Relaxed structures: Fe3CoNi2

A uniaxial stress strained Fe3CoNi2 along [001]. Positive strain is tensile. Indices refer to the conventional cell of the ordered crystal (C2/m). On the tetragonal axes of the simpler crystal in which Co and Ni aren't told apart, [001] is of the type <111>. The atoms and the rest of the lattice relaxed, so that the only stress is the imposed one.

Fe3CoNi2 (C2/m), -1% uniaxial strain along [001], spin-polarized, relaxed in PBE (VASP):
{"group": "C2/m", "cell": {"a": 7.831, "b": 3.638, "c": 4.954, "beta": 106.68}, "sites": [["Co", "2d", 0, 0.5, 0.5], ["Fe", "2b", 0, 0.5, 0], ["Fe", "4i", 0.1667, 0, 0.3349], ["Ni", "4i", 0.1678, 0, 0.8372]]}

Fe3CoNi2 (C2/m), +1% uniaxial strain along [001], spin-polarized, relaxed in PBE (VASP):
{"group": "C2/m", "cell": {"a": 7.855, "b": 3.584, "c": 5.054, "beta": 106.82}, "sites": [["Co", "2d", 0, 0.5, 0.5], ["Fe", "2b", 0, 0.5, 0], ["Fe", "4i", 0.1664, 0, 0.3346], ["Ni", "4i", 0.1677, 0, 0.837]]}

Fe3CoNi2 (C2/m), +2% uniaxial strain along [001], spin-polarized, relaxed in PBE (VASP):
{"group": "C2/m", "cell": {"a": 7.871, "b": 3.552, "c": 5.104, "beta": 106.88}, "sites": [["Co", "2d", 0, 0.5, 0.5], ["Fe", "2b", 0, 0.5, 0], ["Fe", "4i", 0.1661, 0, 0.3345], ["Ni", "4i", 0.1677, 0, 0.8368]]}

Fe3CoNi2 (C2/m), +2% uniaxial strain along [001], other dimensions held, spin-polarized, relaxed in PBE (VASP):
{"group": "C2/m", "cell": {"a": 7.853, "b": 3.612, "c": 5.104, "beta": 107.04}, "sites": [["Co", "2d", 0, 0.5, 0.5], ["Fe", "2b", 0, 0.5, 0], ["Fe", "4i", 0.1665, 0, 0.3345], ["Ni", "4i", 0.1677, 0, 0.8371]]}
